Tetragonal AlCo2Ag from first principles

AlCo2Ag was built from TaCo2Ag (P4/mmm; itself made from TaCo3 by substitution) by replacing Ta by Al.

We optimised the atoms and lattice with plane-wave PBEsol in our DFT code, keeping the symmetry. For comparison we relaxed it with the machine-learned potential MACE-MPA-0 and LDA (VASP).

Computing times, on virtual CPUs of a shared Intel Xeon (Granite Rapids) server
Method | k-points | One run
PBEsol (our DFT code) | 10×10×11 | 2 min on 1 CPU
LDA (VASP) | 10×10×11 | not given
MACE-MPA-0 | n/a | under 1 s on 1 CPU
One run is the wall time to compute the 4-atom cell from scratch, at fixed geometry with those k-points, plus any analysis of its bands, orbitals and charges, which differs between methods.

The density of states is a broadened average over interpolated bands, and can be 20% or more from the value at the Fermi level itself. Bulk AlCo2Ag was computed with parallel spins. At its relaxed geometry under PBEsol, the lower of two antiparallel starts ends about 25 meV per magnetic atom higher, and no other order was tried.

Formation energy (eV/atom): PBEsol gives 0.049, MACE-MPA-0 gives 0.069, LDA gives 0.008
Spin moment per atom (μB): PBEsol gives 0.52, LDA gives 0.46
Volume per atom (Å³): PBEsol gives 12.56, MACE-MPA-0 gives 13.23, LDA gives 12.15
Bulk modulus (GPa): PBEsol gives 173, MACE-MPA-0 gives 136
Density of states at E_F (states/eV per atom): PBEsol gives 1.19, LDA gives 1.16
Shear modulus (GPa): PBEsol gives 68, MACE-MPA-0 gives 55

It has no band gap in PBEsol, and the states at the Fermi level are mainly Co d. The force field EAM has no result, as it relaxes the parent to another structure.

At 0 K, PBEsol finds no imaginary vibration at the zone centre, though MACE-MPA-0 finds it unstable, with imaginary vibration in a supercell of 32 atoms (down to 89i cm⁻¹). In PBEsol it is unstable against its elements.

{"space_group": "P4/mmm (No. 123)", "abc_angstrom": [3.708, 3.708, 3.654], "angles": [90, 90, 90], "sites": [["Co", "2e", 0, 0.5, 0.5], ["Ag", "1c", 0.5, 0.5, 0], ["Al", "1a", 0, 0, 0]]}